Relaxed structures: CuWO4

Hydrostatic pressure was applied to CuWO4. The atoms and the lattice relaxed at each pressure.

CuWO4 (P-1), at 1.5 GPa, relaxed in r2SCAN (VASP):
{"group": "P-1", "cell": {"a": 4.652, "b": 4.887, "c": 5.831, "alpha": 87.77, "beta": 83.39, "gamma": 87.38}, "sites": [["Cu", "2i", 0.0024, 0.2517, 0.3392], ["O", "2i", 0.2305, 0.9067, 0.3823], ["O", "2i", 0.2489, 0.4262, 0.6419], ["O", "2i", 0.2799, 0.9441, 0.9086], ["O", "2i", 0.2832, 0.429, 0.1184], ["W", "2i", 0.4846, 0.2524, 0.8262]]}

CuWO4 (P-1), at 1.5 GPa, relaxed in PBEsol (VASP):
{"group": "P-1", "cell": {"a": 4.619, "b": 4.878, "c": 5.81, "alpha": 87.6, "beta": 83.89, "gamma": 87.5}, "sites": [["Cu", "2i", 0.0014, 0.2518, 0.3398], ["O", "2i", 0.2296, 0.9077, 0.3823], ["O", "2i", 0.2473, 0.4265, 0.6421], ["O", "2i", 0.2785, 0.9414, 0.9083], ["O", "2i", 0.2817, 0.428, 0.118], ["W", "2i", 0.488, 0.252, 0.8277]]}

CuWO4 (P-1), at 3 GPa, relaxed in r2SCAN (VASP):
{"group": "P-1", "cell": {"a": 4.622, "b": 4.877, "c": 5.791, "alpha": 87.92, "beta": 84.0, "gamma": 87.71}, "sites": [["Cu", "2i", 0.0013, 0.2514, 0.3385], ["O", "2i", 0.2315, 0.9076, 0.3833], ["O", "2i", 0.2475, 0.4248, 0.6392], ["O", "2i", 0.2783, 0.9423, 0.9074], ["O", "2i", 0.2817, 0.4289, 0.1175], ["W", "2i", 0.4857, 0.2518, 0.8253]]}

CuWO4 (P-1), at 3 GPa, relaxed in PBEsol (VASP):
{"group": "P-1", "cell": {"a": 4.582, "b": 4.872, "c": 5.751, "alpha": 87.98, "beta": 84.98, "gamma": 88.01}, "sites": [["Cu", "2i", 0, 0.749, 0.6617], ["O", "2i", 0.2312, 0.9082, 0.3833], ["O", "2i", 0.2448, 0.4237, 0.6374], ["O", "2i", 0.2764, 0.9388, 0.9053], ["O", "2i", 0.2799, 0.4278, 0.1164], ["W", "2i", 0.4894, 0.2512, 0.8262]]}

CuWO4 (P-1), at 6 GPa, relaxed in r2SCAN (VASP) (doubtful: the cell's symmetry or starting geometry may have kept it from a lower structure):
{"group": "P-1", "cell": {"a": 4.538, "b": 4.899, "c": 5.604, "alpha": 90.05, "beta": 90.17, "gamma": 90.05}, "sites": [["Cu", "2i", 0.0001, 0.75, 0.3338], ["O", "2i", 0.2388, 0.9059, 0.6169], ["O", "2i", 0.2391, 0.4063, 0.3826], ["O", "2i", 0.2756, 0.9307, 0.1062], ["O", "2i", 0.2758, 0.4303, 0.8932], ["W", "2i", 0.4994, 0.25, 0.1817]]}

CuWO4 (P-1), at 6 GPa, relaxed in PBEsol (VASP):
{"group": "P-1", "cell": {"a": 4.516, "b": 4.886, "c": 5.588, "alpha": 89.99, "beta": 89.98, "gamma": 89.96}, "sites": [["Cu", "2i", 0, 0.75, 0.6643], ["O", "2i", 0.2377, 0.9074, 0.3829], ["O", "2i", 0.2378, 0.4075, 0.6172], ["O", "2i", 0.2742, 0.929, 0.8934], ["O", "2i", 0.2743, 0.429, 0.1067], ["W", "2i", 0.4999, 0.25, 0.8206]]}
